Computed properties of Sn2Zn2SeTe3 (Cmmm)

Sn2Zn2SeTe3 was built from Sn2Ge2SeTe3 (Cmmm; itself made from GeTe by substitution) by replacing Ge by Zn.

Method
r2SCAN: meta-GGA DFT (VASP), gave the structure
PBEsol: plane-wave DFT (VASP), relaxed for itself
PET-OMAD-S: machine-learned potential, relaxed for itself

Computing times, on virtual CPUs of a shared AMD EPYC server
Method | k-points | One run
r2SCAN (VASP) | 6×6×9 | not given
r2SCAN (GPAW) | 6×6×9 | 4.5 min on 8 CPUs
PBEsol (VASP) | 6×6×9 | not given
HSE06 (VASP) | 3×3×5 | not given
PET-OMAD-S | n/a | under 1 s on 1 CPU
One run is the wall time to compute the 8-atom cell from scratch, at fixed geometry with those k-points, plus any analysis of its bands, orbitals and charges, which differs between methods.

A machine-learned potential finds that this structure, once disturbed, distorts and gains at least 61 meV per atom. The density of states is a broadened average over interpolated bands, and can be 20% or more from the value at the Fermi level itself.

Properties
Formation energy (eV/atom): r2SCAN gives −0.244, PBEsol gives −0.220, PET-OMAD-S gives −0.236
Volume per atom (Å³): r2SCAN gives 26.71, PBEsol gives 25.81, PET-OMAD-S gives 25.65
Bulk modulus (GPa): PET-OMAD-S gives 53
Density of states at E_F (states/eV per atom): r2SCAN gives 0.25, PBEsol gives 0.27

It has no band gap in r2SCAN.

Stability
At 0 K, PET-OMAD-S finds it unstable, with imaginary vibration at the zone centre (down to 69i cm⁻¹).

Structure
data_Sn2Zn2SeTe3
_symmetry_space_group_name_H-M 'Cmmm'
_symmetry_Int_Tables_number 65
_cell_length_a 8.372
_cell_length_b 12.176
_cell_length_c 4.193
_cell_angle_alpha 90
_cell_angle_beta 90
_cell_angle_gamma 90
loop_
_atom_site_label
_atom_site_fract_x
_atom_site_fract_y
_atom_site_fract_z
Zn1 0 0.2422 0.5
Se1 0 0.5 0.5
Sn1 0.2655 0 0
Te1 0.25 0.25 0
Te2 0 0 0.5